Relaxed structures: In2Al2N3As

Films of In2Al2N3As with (010) faces were cut to different thicknesses. Each has the bulk's composition, and bare surfaces. Indices refer to the conventional cell of the ordered crystal (Cm). The in-plane lattice was held at the bulk's, and all atoms relaxed.

In2Al2N3As (Cm), relaxed in PBEsol (VASP):
{"group": "Cm", "cell": {"a": 11.285, "b": 3.52, "c": 6.218, "beta": 98.14}, "sites": [["Al", "2a", 0.0238, 0, 0.0616], ["Al", "2a", 0.253, 0.5, 0.2493], ["As", "2a", 0.4492, 0, 0.8317], ["In", "2a", 0.2217, 0, 0.7427], ["In", "2a", 0.4957, 0, 0.4522], ["N", "2a", 0.1898, 0.5, 0.5231], ["N", "2a", 0.1926, 0, 0.1106], ["N", "2a", 0.4243, 0.5, 0.2787]]}

The (010) surface of In2Al2N3As (Cm), 3.5 Å film, relaxed in PBEsol (VASP):
16
Lattice="6.2177 0.0003 0 -1.599 11.1716 0 0 0 14.7603" pbc="T T F"
As 1.06 0.744 5.107
In 1.375 10.907 6.431
In 0.939 2.775 6.682
N 1.735 8.937 6.929
Al 4.344 11.058 6.958
N 5.456 3.867 7.087
N 4.502 0.928 7.191
Al 4.126 2.679 7.333
Al 3.327 8.264 7.427
N 3.703 6.513 7.57
N 4.656 9.453 7.673
N 2.535 3.352 7.831
Al 5.144 5.472 7.802
In 0.14 8.361 8.078
In 2.175 5.322 8.329
As 0.26 6.33 9.654

The (010) surface of In2Al2N3As (Cm), 5.3 Å film, relaxed in PBEsol (VASP):
24
Lattice="6.2177 0.0003 0 -1.599 11.1716 0 0 0 16.5205" pbc="T T F"
As 0.86 0.448 5.913
N 3.628 6.502 6.534
In 3.295 0.007 6.609
Al 4.981 5.35 6.622
N 1.876 9.127 6.579
In 0.843 2.848 6.73
N 5.076 3.559 6.715
Al 3.442 8.273 6.874
N 4.443 0.904 8.26
Al 4.23 2.819 8.26
N 2.367 3.387 8.26
In 2.624 5.563 8.26
As 0.266 6.25 8.26
In 0.515 8.733 8.26
N 4.497 9.153 8.26
Al 4.468 11.067 8.26
Al 3.442 8.273 9.646
In 0.843 2.848 9.791
N 5.076 3.559 9.806
In 3.295 0.007 9.912
Al 4.981 5.35 9.899
N 1.876 9.127 9.942
N 3.628 6.502 9.987
As 0.86 0.448 10.607

The (010) surface of In2Al2N3As (Cm), 7.0 Å film, relaxed in PBEsol (VASP):
32
Lattice="6.2177 0.0003 0 -1.599 11.1716 0 0 0 18.2808" pbc="T T F"
As 0.789 0.51 5.679
N 3.665 6.486 6.636
In 1.506 11.167 6.613
N 1.766 9.106 6.68
N 5.249 3.594 6.839
Al 5.061 5.371 6.763
In 0.968 2.783 6.871
Al 3.313 8.221 7.011
Al 4.342 10.998 7.921
N 4.391 0.875 8.127
Al 4.312 2.805 8.233
N 2.498 3.43 8.242
In 0.341 8.707 8.203
In 2.671 5.569 8.306
N 4.348 9.13 8.288
As 0.258 6.212 8.476
As 1.058 0.626 9.805
N 5.148 3.544 9.993
Al 3.513 8.391 10.048
N 1.698 9.016 10.039
In 1.871 11.154 9.975
In 1.14 3.121 10.078
N 3.591 6.461 10.154
Al 5.142 5.412 10.36
Al 4.112 2.635 11.27
In 0.169 8.368 11.41
N 4.45 9.179 11.442
Al 4.261 10.957 11.518
N 4.464 0.9 11.645
N 2.566 3.52 11.601
In 2.305 5.581 11.668
As -0.011 6.095 12.602

The (010) surface of In2Al2N3As (Cm), 8.8 Å film, relaxed in PBEsol (VASP):
40
Lattice="6.2177 0.0003 0 -1.599 11.1716 0 0 0 20.0411" pbc="T T F"
As 0.8 0.485 5.769
Al 4.953 5.322 6.602
N 3.609 6.493 6.568
In 3.145 0.008 6.661
N 1.846 9.143 6.707
In 0.85 2.79 6.875
N 5.102 3.551 6.851
Al 3.375 8.232 7.028
Al 4.385 10.996 8.033
N 4.416 0.881 8.205
As 0.239 6.204 8.163
Al 4.233 2.791 8.322
N 2.401 3.412 8.277
In 2.624 5.574 8.254
In 0.455 8.701 8.295
N 4.43 9.114 8.353
In 3.537 0.049 10.021
As 1.012 0.543 10.021
In 1.08 3.096 10.021
N 4.996 3.487 10.021
Al 5.137 5.38 10.021
N 3.61 6.458 10.021
Al 3.6 8.408 10.021
N 1.794 9.073 10.021
Al 4.233 2.791 11.719
In 0.455 8.701 11.746
N 4.43 9.114 11.688
N 4.416 0.881 11.836
N 2.401 3.412 11.764
In 2.624 5.574 11.788
As 0.239 6.204 11.878
Al 4.385 10.996 12.008
Al 3.375 8.232 13.013
In 0.85 2.79 13.166
N 5.102 3.551 13.19
N 1.846 9.143 13.334
In 3.145 0.008 13.38
Al 4.953 5.322 13.439
N 3.609 6.493 13.473
As 0.8 0.485 14.272
